Relaxed structures: C5FeO5

Biaxial strain was applied to C5FeO5 in the (001) plane. Positive strain is tensile. The atoms and the rest of the lattice relaxed, so that the only stress is the imposed one.

C5FeO5 (C2/c), -2% biaxial strain in the (001) plane, relaxed in HSE06+D3 (VASP):
{"group": "C2/c", "cell": {"a": 11.498, "b": 6.61, "c": 9.453, "beta": 107.57}, "sites": [["C", "4e", 0, 0.1093, 0.75], ["C", "8f", 0.0825, 0.298, 0.4111], ["C", "8f", 0.1317, 0.1589, 0.1852], ["Fe", "4e", 0, 0.1602, 0.25], ["O", "4e", 0, 0.2826, 0.75], ["O", "8f", 0.1352, 0.3863, 0.5151], ["O", "8f", 0.2147, 0.1569, 0.1429]]}

C5FeO5 (C2/c), -2% biaxial strain in the (001) plane, relaxed in rVV10 (our DFT code):
{"group": "C2/c", "cell": {"a": 11.295, "b": 6.547, "c": 9.262, "beta": 107.53}, "sites": [["C", "4e", 0, 0.1173, 0.25], ["C", "8f", 0.0853, 0.3001, 0.9166], ["C", "8f", 0.135, 0.1577, 0.6819], ["Fe", "4e", 0, 0.1587, 0.75], ["O", "4e", 0, 0.2937, 0.25], ["O", "8f", 0.1389, 0.391, 0.0233], ["O", "8f", 0.2198, 0.1562, 0.6375]]}

C5FeO5 (C2/c), -2% biaxial strain in the (001) plane, relaxed in r2SCAN+D3(BJ) (our DFT code):
{"group": "C2/c", "cell": {"a": 11.29, "b": 6.519, "c": 9.247, "beta": 107.85}, "sites": [["C", "4e", 0, 0.1143, 0.25], ["C", "8f", 0.0844, 0.2987, 0.9147], ["C", "8f", 0.1332, 0.1574, 0.6834], ["Fe", "4e", 0, 0.1587, 0.75], ["O", "4e", 0, 0.2897, 0.25], ["O", "8f", 0.1378, 0.3891, 0.0208], ["O", "8f", 0.2173, 0.1553, 0.6397]]}

C5FeO5 (C2/c), -2% biaxial strain in the (001) plane, relaxed in r2SCAN+rVV10 (our DFT code):
{"group": "C2/c", "cell": {"a": 11.219, "b": 6.474, "c": 9.173, "beta": 107.89}, "sites": [["C", "4e", 0, 0.1175, 0.75], ["C", "8f", 0.085, 0.2985, 0.416], ["C", "8f", 0.1339, 0.1561, 0.1825], ["Fe", "4e", 0, 0.1574, 0.25], ["O", "4e", 0, 0.2942, 0.75], ["O", "8f", 0.1386, 0.39, 0.523], ["O", "8f", 0.2183, 0.1541, 0.1381]]}

C5FeO5 (C2/c), -1% biaxial strain in the (001) plane, relaxed in HSE06+D3 (VASP):
{"group": "C2/c", "cell": {"a": 11.616, "b": 6.677, "c": 9.386, "beta": 107.82}, "sites": [["C", "4e", 0, 0.1056, 0.75], ["C", "8f", 0.0828, 0.2992, 0.4115], ["C", "8f", 0.1298, 0.1591, 0.1839], ["Fe", "4e", 0, 0.1613, 0.25], ["O", "4e", 0, 0.2773, 0.75], ["O", "8f", 0.1357, 0.3879, 0.5155], ["O", "8f", 0.2117, 0.1563, 0.141]]}

C5FeO5 (C2/c), -1% biaxial strain in the (001) plane, relaxed in rVV10 (our DFT code):
{"group": "C2/c", "cell": {"a": 11.41, "b": 6.614, "c": 9.186, "beta": 107.81}, "sites": [["C", "4e", 0, 0.1125, 0.75], ["C", "8f", 0.0856, 0.3026, 0.4172], ["C", "8f", 0.1332, 0.159, 0.1808], ["Fe", "4e", 0, 0.161, 0.25], ["O", "4e", 0, 0.2871, 0.75], ["O", "8f", 0.1397, 0.3939, 0.5239], ["O", "8f", 0.2172, 0.1564, 0.1363]]}

C5FeO5 (C2/c), -1% biaxial strain in the (001) plane, relaxed in r2SCAN+D3(BJ) (our DFT code):
{"group": "C2/c", "cell": {"a": 11.406, "b": 6.586, "c": 9.17, "beta": 108.1}, "sites": [["C", "4e", 0, 0.1098, 0.25], ["C", "8f", 0.0847, 0.3007, 0.9153], ["C", "8f", 0.1314, 0.1583, 0.6821], ["Fe", "4e", 0, 0.1606, 0.75], ["O", "4e", 0, 0.2835, 0.25], ["O", "8f", 0.1385, 0.3915, 0.0215], ["O", "8f", 0.2144, 0.1554, 0.638]]}

C5FeO5 (C2/c), -1% biaxial strain in the (001) plane, relaxed in r2SCAN+rVV10 (our DFT code):
{"group": "C2/c", "cell": {"a": 11.334, "b": 6.54, "c": 9.099, "beta": 108.13}, "sites": [["C", "4e", 0, 0.1128, 0.75], ["C", "8f", 0.0852, 0.3008, 0.4166], ["C", "8f", 0.1321, 0.1573, 0.1813], ["Fe", "4e", 0, 0.1596, 0.25], ["O", "4e", 0, 0.2878, 0.75], ["O", "8f", 0.1392, 0.3925, 0.5236], ["O", "8f", 0.2156, 0.1543, 0.1367]]}

C5FeO5 (C2/c), +1% biaxial strain in the (001) plane, relaxed in HSE06+D3 (VASP):
{"group": "C2/c", "cell": {"a": 11.851, "b": 6.812, "c": 9.223, "beta": 108.38}, "sites": [["C", "4e", 0, 0.0956, 0.75], ["C", "8f", 0.0839, 0.3032, 0.4132], ["C", "8f", 0.1259, 0.1626, 0.1806], ["Fe", "4e", 0, 0.1663, 0.25], ["O", "4e", 0, 0.264, 0.75], ["O", "8f", 0.138, 0.3916, 0.5178], ["O", "8f", 0.2055, 0.1583, 0.1363]]}

C5FeO5 (C2/c), +1% biaxial strain in the (001) plane, relaxed in rVV10 (our DFT code):
{"group": "C2/c", "cell": {"a": 11.64, "b": 6.747, "c": 9.029, "beta": 108.25}, "sites": [["C", "4e", 0, 0.1023, 0.25], ["C", "8f", 0.0859, 0.3076, 0.9185], ["C", "8f", 0.1297, 0.1621, 0.6783], ["Fe", "4e", 0, 0.1661, 0.75], ["O", "4e", 0, 0.2736, 0.25], ["O", "8f", 0.1406, 0.3994, 0.0255], ["O", "8f", 0.2117, 0.1574, 0.6329]]}

C5FeO5 (C2/c), +1% biaxial strain in the (001) plane, relaxed in r2SCAN+D3(BJ) (our DFT code):
{"group": "C2/c", "cell": {"a": 11.636, "b": 6.719, "c": 9.017, "beta": 108.52}, "sites": [["C", "4e", 0, 0.1, 0.25], ["C", "8f", 0.0854, 0.3048, 0.9166], ["C", "8f", 0.1275, 0.1614, 0.6788], ["Fe", "4e", 0, 0.1654, 0.75], ["O", "4e", 0, 0.2704, 0.25], ["O", "8f", 0.1402, 0.3953, 0.0232], ["O", "8f", 0.2083, 0.1566, 0.6332]]}

C5FeO5 (C2/c), +1% biaxial strain in the (001) plane, relaxed in r2SCAN+rVV10 (our DFT code):
{"group": "C2/c", "cell": {"a": 11.563, "b": 6.672, "c": 8.938, "beta": 108.47}, "sites": [["C", "4e", 0, 0.1025, 0.75], ["C", "8f", 0.0855, 0.3057, 0.4178], ["C", "8f", 0.1285, 0.1603, 0.1783], ["Fe", "4e", 0, 0.1647, 0.25], ["O", "4e", 0, 0.2742, 0.75], ["O", "8f", 0.1402, 0.3978, 0.5251], ["O", "8f", 0.2099, 0.1553, 0.1325]]}

C5FeO5 (C2/c), +2% biaxial strain in the (001) plane, relaxed in HSE06+D3 (VASP):
{"group": "C2/c", "cell": {"a": 11.968, "b": 6.879, "c": 9.135, "beta": 108.48}, "sites": [["C", "4e", 0, 0.0908, 0.75], ["C", "8f", 0.0837, 0.3053, 0.414], ["C", "8f", 0.1241, 0.164, 0.179], ["Fe", "4e", 0, 0.1686, 0.25], ["O", "4e", 0, 0.2575, 0.75], ["O", "8f", 0.1377, 0.3938, 0.5189], ["O", "8f", 0.2027, 0.1587, 0.1338]]}

C5FeO5 (C2/c), +2% biaxial strain in the (001) plane, relaxed in rVV10 (our DFT code):
{"group": "C2/c", "cell": {"a": 11.756, "b": 6.814, "c": 8.954, "beta": 108.48}, "sites": [["C", "4e", 0, 0.0981, 0.75], ["C", "8f", 0.0862, 0.3089, 0.4193], ["C", "8f", 0.1278, 0.1631, 0.1768], ["Fe", "4e", 0, 0.1677, 0.25], ["O", "4e", 0, 0.2678, 0.75], ["O", "8f", 0.1413, 0.4007, 0.5263], ["O", "8f", 0.2087, 0.1578, 0.1307]]}

C5FeO5 (C2/c), +2% biaxial strain in the (001) plane, relaxed in r2SCAN+D3(BJ) (our DFT code):
{"group": "C2/c", "cell": {"a": 11.751, "b": 6.785, "c": 8.944, "beta": 108.62}, "sites": [["C", "4e", 0, 0.0947, 0.25], ["C", "8f", 0.0854, 0.307, 0.9173], ["C", "8f", 0.1259, 0.1634, 0.6775], ["Fe", "4e", 0, 0.1681, 0.75], ["O", "4e", 0, 0.2635, 0.25], ["O", "8f", 0.1404, 0.3974, 0.0241], ["O", "8f", 0.2057, 0.1579, 0.6314]]}

C5FeO5 (C2/c), +2% biaxial strain in the (001) plane, relaxed in r2SCAN+rVV10 (our DFT code):
{"group": "C2/c", "cell": {"a": 11.677, "b": 6.738, "c": 8.868, "beta": 108.66}, "sites": [["C", "4e", 0, 0.0981, 0.75], ["C", "8f", 0.0858, 0.3071, 0.4185], ["C", "8f", 0.1266, 0.1616, 0.1768], ["Fe", "4e", 0, 0.1666, 0.25], ["O", "4e", 0, 0.2682, 0.75], ["O", "8f", 0.1409, 0.399, 0.5259], ["O", "8f", 0.207, 0.1559, 0.1303]]}

C5FeO5 (C2/c), +2% biaxial strain in the (001) plane, other dimensions held, relaxed in HSE06+D3 (VASP):
{"group": "C2/c", "cell": {"a": 11.968, "b": 6.879, "c": 9.324, "beta": 108.48}, "sites": [["C", "4e", 0, 0.0924, 0.75], ["C", "8f", 0.083, 0.3031, 0.4117], ["C", "8f", 0.1245, 0.1633, 0.1812], ["Fe", "4e", 0, 0.1672, 0.25], ["O", "4e", 0, 0.2591, 0.75], ["O", "8f", 0.1362, 0.3908, 0.5154], ["O", "8f", 0.2032, 0.1586, 0.137]]}

C5FeO5 (C2/c), +2% biaxial strain in the (001) plane, other dimensions held, relaxed in rVV10 (our DFT code):
{"group": "C2/c", "cell": {"a": 11.756, "b": 6.814, "c": 9.127, "beta": 108.42}, "sites": [["C", "4e", 0, 0.1009, 0.75], ["C", "8f", 0.0859, 0.3051, 0.4171], ["C", "8f", 0.1277, 0.1609, 0.1777], ["Fe", "4e", 0, 0.1651, 0.25], ["O", "4e", 0, 0.2705, 0.75], ["O", "8f", 0.1403, 0.3957, 0.5232], ["O", "8f", 0.208, 0.156, 0.1313]]}

C5FeO5 (C2/c), +2% biaxial strain in the (001) plane, other dimensions held, relaxed in r2SCAN+D3(BJ) (our DFT code):
{"group": "C2/c", "cell": {"a": 11.751, "b": 6.785, "c": 9.114, "beta": 108.67}, "sites": [["C", "4e", 0, 0.097, 0.25], ["C", "8f", 0.0851, 0.3038, 0.9152], ["C", "8f", 0.1258, 0.1618, 0.6787], ["Fe", "4e", 0, 0.1659, 0.75], ["O", "4e", 0, 0.2657, 0.25], ["O", "8f", 0.1395, 0.3932, 0.021], ["O", "8f", 0.2053, 0.1568, 0.6329]]}

C5FeO5 (C2/c), +2% biaxial strain in the (001) plane, other dimensions held, relaxed in r2SCAN+rVV10 (our DFT code):
{"group": "C2/c", "cell": {"a": 11.677, "b": 6.738, "c": 9.04, "beta": 108.67}, "sites": [["C", "4e", 0, 0.0998, 0.75], ["C", "8f", 0.0852, 0.3045, 0.4165], ["C", "8f", 0.1272, 0.1611, 0.1793], ["Fe", "4e", 0, 0.1651, 0.25], ["O", "4e", 0, 0.2698, 0.75], ["O", "8f", 0.1397, 0.3953, 0.5229], ["O", "8f", 0.2078, 0.1565, 0.134]]}
